Relaxed structures: WMoS4

One point defect at a time was put into WMoS4: S vacancy (site 3 of 4); W-on-Mo antisite. The perfect cell has 48 atoms. Its lattice was held, and the atoms relaxed.

A neutral S vacancy (site 3 of 4) in WMoS4 (P-3m1), 48-atom cell, relaxed in PBE+D3(BJ) (GPAW):
{"group": "P3m1", "cell": {"a": 6.301, "c": 24.191}, "sites": [["Mo", "1a", 0, 0, 0.3756], ["Mo", "1b", "1/3", "2/3", 0.6242], ["Mo", "3d", 0.3283, 0.1641, 0.624], ["Mo", "3d", 0.5, 0, 0.3758], ["S", "1a", 0, 0, 0.0604], ["S", "1a", 0, 0, 0.1907], ["S", "1a", 0, 0, 0.6881], ["S", "1b", "1/3", "2/3", 0.3111], ["S", "1b", "1/3", "2/3", 0.4405], ["S", "1b", "1/3", "2/3", 0.8094], ["S", "1b", "1/3", "2/3", 0.9398], ["S", "3d", 0, 0.5, 0.1907], ["S", "3d", 0.0023, 0.5012, 0.5597], ["S", "3d", 0.3327, 0.1663, 0.4405], ["S", "3d", 0.3332, 0.1666, 0.8094], ["S", "3d", 0.3334, 0.1667, 0.9398], ["S", "3d", 0.3336, 0.1668, 0.311], ["S", "3d", 0.5, 0, 0.0604], ["S", "3d", 0.5031, 0.0062, 0.6884], ["W", "1a", 0, 0, 0.8746], ["W", "1b", "1/3", "2/3", 0.1256], ["W", "3d", 0.3333, "1/6", 0.1256], ["W", "3d", 0.5, 0, 0.8746]]}

A neutral W-on-Mo antisite in WMoS4 (P-3m1), 48-atom cell, relaxed in PBE+D3(BJ) (GPAW):
{"group": "P3m1", "cell": {"a": 6.301, "c": 24.191}, "sites": [["Mo", "1b", "1/3", "2/3", 0.6248], ["Mo", "3d", 0.0009, 0.5005, 0.3753], ["Mo", "3d", 0.3333, 0.1667, 0.6248], ["S", "1a", 0, 0, 0.0601], ["S", "1a", 0, 0, 0.1904], ["S", "1a", 0, 0, 0.5601], ["S", "1a", 0, 0, 0.6895], ["S", "1b", "1/3", "2/3", 0.3105], ["S", "1b", "1/3", "2/3", 0.4401], ["S", "1b", "1/3", "2/3", 0.8095], ["S", "1b", "1/3", "2/3", 0.9398], ["S", "3d", 0, 0.5, 0.1904], ["S", "3d", 0, 0.5, 0.5601], ["S", "3d", 0.3333, 0.1667, 0.3105], ["S", "3d", 0.3333, 0.1667, 0.4401], ["S", "3d", 0.3333, "1/6", 0.8095], ["S", "3d", 0.3333, "1/6", 0.9398], ["S", "3d", 0.5, 0, 0.0601], ["S", "3d", 0.5, 0, 0.6895], ["W", "1a", 0, 0, 0.3753], ["W", "1a", 0, 0, 0.8747], ["W", "1b", "1/3", "2/3", 0.1252], ["W", "3d", 0.3333, 0.1667, 0.1252], ["W", "3d", 0.5, 0, 0.8747]]}
